Relaxed structures: InGaAl2N4

Films of InGaAl2N4 with (100) faces were cut to different thicknesses. Each has the bulk's composition, and bare surfaces. The in-plane lattice was held at the bulk's, and all atoms relaxed.

The (100) surface of InGaAl2N4 (I-4), 4.5 Å film, relaxed in r2SCAN:
16
Lattice="9.0374 0 0 0 4.5665 0 0 0 17.367" pbc="T T F"
N 6.634 1.715 6.941
In 3.463 3.338 7.024
Ga 8.362 2.264 7.385
N 5.733 2.83 7.405
Al 6.45 0.02 7.747
N 8.181 4.041 7.938
N 1.029 1.802 8.018
Al 0.817 0.029 8.251
Al 5.336 2.254 9.116
N 5.547 0.482 9.349
N 3.662 2.808 9.429
Al 1.931 2.264 9.62
Ga 3.844 0.019 9.982
N 1.214 4.02 9.962
In 7.982 3.511 10.343
N 2.115 0.568 10.426

The (100) surface of InGaAl2N4 (I-4), 4.5 Å film, relaxed in LDA:
16
Lattice="8.9798 0 0 0 4.5237 0 0 0 17.367" pbc="T T F"
N 6.552 1.721 6.995
In 3.445 3.335 7.172
Ga 8.301 2.226 7.371
N 5.695 2.791 7.463
Al 6.393 0.025 7.757
N 8.138 4.021 7.863
N 1.023 1.796 7.996
Al 0.861 0.001 8.153
Al 5.351 2.261 9.214
N 5.513 0.466 9.371
N 3.648 2.764 9.504
Al 1.903 2.237 9.61
N 1.206 3.995 9.904
Ga 3.811 0.036 9.996
In 7.935 3.451 10.195
N 2.062 0.541 10.372

The (100) surface of InGaAl2N4 (I-4), 6.8 Å film, relaxed in r2SCAN:
24
Lattice="9.0374 0 0 0 4.5665 0 0 0 19.6289" pbc="T T F"
N 7.237 1.715 6.823
N 6.243 2.852 6.864
In 2.552 0.297 7.179
Al 6.756 4.553 7.551
Al 4.69 2.308 7.683
Ga 8.778 2.165 7.792
N 5.442 0.9 8.61
N 3.376 3.276 8.641
N 1.13 1.21 8.718
N 8.075 3.701 8.654
Al 0.168 0 9.814
Ga 4.314 0 9.814
Al 2.248 2.283 9.814
In 6.719 2.283 9.814
N 1.13 3.356 10.91
N 8.075 0.866 10.975
N 3.376 1.29 10.988
N 5.442 3.667 11.019
Ga 8.778 2.401 11.837
Al 4.69 2.259 11.946
Al 6.756 0.013 12.078
In 2.552 4.269 12.45
N 6.243 1.715 12.765
N 7.237 2.852 12.806

The (100) surface of InGaAl2N4 (I-4), 6.8 Å film, relaxed in LDA:
24
Lattice="8.9798 0 0 0 4.5237 0 0 0 19.6289" pbc="T T F"
N 7.171 1.716 6.862
N 6.221 2.8 6.891
In 2.55 0.305 7.227
Al 6.712 4.509 7.57
Al 4.641 2.281 7.684
Ga 8.733 2.147 7.8
N 5.415 0.895 8.62
N 1.119 1.198 8.722
N 3.356 3.255 8.658
N 8.015 3.661 8.66
Al 0.16 0 9.814
Ga 4.294 0 9.814
Al 2.233 2.262 9.814
In 6.676 2.262 9.814
N 1.119 3.326 10.907
N 8.015 0.863 10.969
N 3.356 1.269 10.97
N 5.415 3.629 11.009
Ga 8.733 2.377 11.829
Al 4.641 2.243 11.944
Al 6.712 0.015 12.058
In 2.55 4.219 12.402
N 6.221 1.724 12.737
N 7.171 2.807 12.767

The (100) surface of InGaAl2N4 (I-4), 9.0 Å film, relaxed in r2SCAN:
32
Lattice="9.0374 0 0 0 4.5665 0 0 0 21.8907" pbc="T T F"
N 7.245 1.715 6.807
N 6.227 2.829 6.848
In 2.56 0.277 7.231
Al 6.749 4.545 7.507
Al 4.692 2.251 7.675
Ga 8.788 2.212 7.751
N 5.462 0.848 8.606
N 3.438 3.256 8.649
N 8.052 3.734 8.625
N 1.089 1.24 8.713
In 6.743 2.274 9.718
Al 0.06 0.081 9.821
Al 2.254 2.303 9.759
Ga 4.436 4.465 9.873
N 1.087 3.399 10.793
N 3.418 1.244 10.873
N 7.937 1.04 11.018
N 5.606 3.451 11.097
Ga 8.955 2.385 12.018
Al 4.579 2.202 12.069
Al 6.773 4.547 12.132
In 2.225 0.009 12.172
N 5.608 1.043 13.177
N 7.956 3.594 13.242
N 0.943 1.436 13.284
N 3.534 3.116 13.266
Ga 4.269 0.071 14.14
Al 0.173 0.033 14.215
Al 2.23 2.305 14.384
In 7.079 2.006 14.66
N 1.708 4.02 15.043
N 2.726 0.568 15.083

The (100) surface of InGaAl2N4 (I-4), 9.0 Å film, relaxed in LDA:
32
Lattice="8.9798 0 0 0 4.5237 0 0 0 21.8907" pbc="T T F"
N 7.182 1.717 6.857
N 6.205 2.776 6.883
In 2.546 0.277 7.284
Al 6.704 4.5 7.538
Al 4.64 2.222 7.687
Ga 8.747 2.198 7.766
N 5.436 0.846 8.631
N 7.992 3.691 8.645
N 1.08 1.226 8.726
N 3.422 3.237 8.676
In 6.701 2.253 9.73
Al 0.055 0.082 9.832
Al 2.241 2.282 9.769
Ga 4.413 4.424 9.884
N 1.079 3.366 10.796
N 3.396 1.227 10.87
N 7.886 1.035 11.02
N 5.569 3.42 11.095
Ga 8.902 2.362 12.007
Al 4.545 2.18 12.059
Al 6.731 4.504 12.122
In 2.211 0.009 12.16
N 5.57 1.036 13.165
N 3.502 3.094 13.246
N 7.911 3.549 13.215
N 0.946 1.416 13.259
Ga 4.258 0.064 14.125
Al 0.151 0.04 14.203
Al 2.214 2.285 14.353
In 7.036 1.985 14.607
N 2.692 0.544 15.034
N 1.715 4.009 15.008

The (100) surface of InGaAl2N4 (I-4), 11.3 Å film, relaxed in r2SCAN:
40
Lattice="9.0374 0 0 0 4.5665 0 0 0 24.1526" pbc="T T F"
N 7.243 1.716 6.78
N 6.231 2.837 6.823
In 2.574 0.293 7.192
Al 6.751 4.548 7.499
Ga 8.773 2.193 7.748
Al 4.707 2.267 7.668
N 5.482 0.871 8.608
N 3.437 3.278 8.622
N 8.041 3.718 8.625
N 1.091 1.214 8.685
Al 2.249 2.304 9.712
Al 0.07 0.047 9.81
In 6.75 2.28 9.762
Ga 4.433 4.497 9.852
N 3.407 1.288 10.843
N 1.083 3.345 10.78
N 7.986 1.025 11.014
N 5.567 3.48 11.093
In 2.242 0 12.076
Al 6.782 0 12.076
Ga 0.012 2.283 12.076
Al 4.483 2.283 12.076
N 5.567 1.086 13.06
N 7.986 3.542 13.139
N 3.407 3.278 13.31
N 1.083 1.222 13.372
Ga 4.433 0.069 14.3
Al 0.07 4.519 14.343
Al 2.249 2.263 14.44
In 6.75 2.287 14.391
N 8.041 0.848 15.528
N 3.437 1.288 15.531
N 1.091 3.352 15.467
N 5.482 3.695 15.545
Ga 8.773 2.373 16.404
Al 4.707 2.299 16.485
Al 6.751 0.019 16.653
In 2.574 4.274 16.96
N 6.231 1.73 17.33
N 7.243 2.85 17.373

The (100) surface of InGaAl2N4 (I-4), 11.3 Å film, relaxed in LDA:
40
Lattice="8.9798 0 0 0 4.5237 0 0 0 24.1526" pbc="T T F"
N 7.178 1.72 6.845
N 6.209 2.782 6.875
In 2.565 0.297 7.261
Al 6.706 4.503 7.544
Al 4.65 2.235 7.69
Ga 8.736 2.181 7.774
N 5.455 0.869 8.644
N 1.082 1.2 8.71
N 3.42 3.26 8.663
N 7.982 3.676 8.655
Al 2.235 2.283 9.735
Al 0.065 0.049 9.832
In 6.707 2.257 9.781
Ga 4.409 4.456 9.877
N 1.073 3.311 10.798
N 3.385 1.271 10.854
N 7.935 1.021 11.024
N 5.534 3.447 11.098
In 2.226 0 12.076
Al 6.74 0 12.076
Ga 0.011 2.262 12.076
Al 4.454 2.262 12.076
N 5.534 1.076 13.055
N 7.935 3.503 13.128
N 3.385 3.253 13.299
N 1.073 1.212 13.355
Ga 4.409 0.068 14.276
Al 0.065 4.475 14.321
Al 2.235 2.241 14.417
In 6.707 2.267 14.372
N 1.082 3.324 15.442
N 7.982 0.848 15.497
N 3.42 1.264 15.49
N 5.455 3.655 15.509
Ga 8.736 2.343 16.379
Al 4.65 2.289 16.462
Al 6.706 0.021 16.609
In 2.565 4.227 16.892
N 6.209 1.742 17.278
N 7.178 2.804 17.307

The (100) surface of InGaAl2N4 (I-4), 11.3 Å film, relaxed in r2SCAN+D3(BJ):
40
Lattice="9.0102 0 0 0 4.5538 0 0 0 24.1526" pbc="T T F"
N 7.223 1.711 6.781
N 6.212 2.83 6.823
In 2.566 0.292 7.2
Al 6.731 4.535 7.503
Al 4.689 2.261 7.669
Ga 8.749 2.187 7.752
N 5.466 0.87 8.612
N 3.425 3.271 8.627
N 8.016 3.707 8.63
N 1.089 1.208 8.691
Al 2.242 2.297 9.717
Al 0.069 0.047 9.815
In 6.73 2.273 9.765
Ga 4.419 4.485 9.857
N 3.397 1.286 10.845
N 1.079 3.334 10.783
N 7.962 1.022 11.016
N 5.55 3.471 11.094
In 2.235 0 12.076
Al 6.762 0 12.076
Ga 0.012 2.277 12.076
Al 4.47 2.277 12.076
N 5.55 1.083 13.058
N 7.962 3.532 13.137
N 3.397 3.268 13.307
N 1.079 1.22 13.369
Ga 4.419 0.069 14.296
Al 0.069 4.507 14.338
Al 2.242 2.257 14.436
In 6.73 2.281 14.387
N 8.016 0.847 15.522
N 3.425 1.283 15.526
N 1.089 3.345 15.462
N 5.466 3.684 15.54
Ga 8.749 2.367 16.401
Al 4.689 2.293 16.483
Al 6.731 0.018 16.65
In 2.566 4.262 16.953
N 6.212 1.724 17.33
N 7.223 2.843 17.372
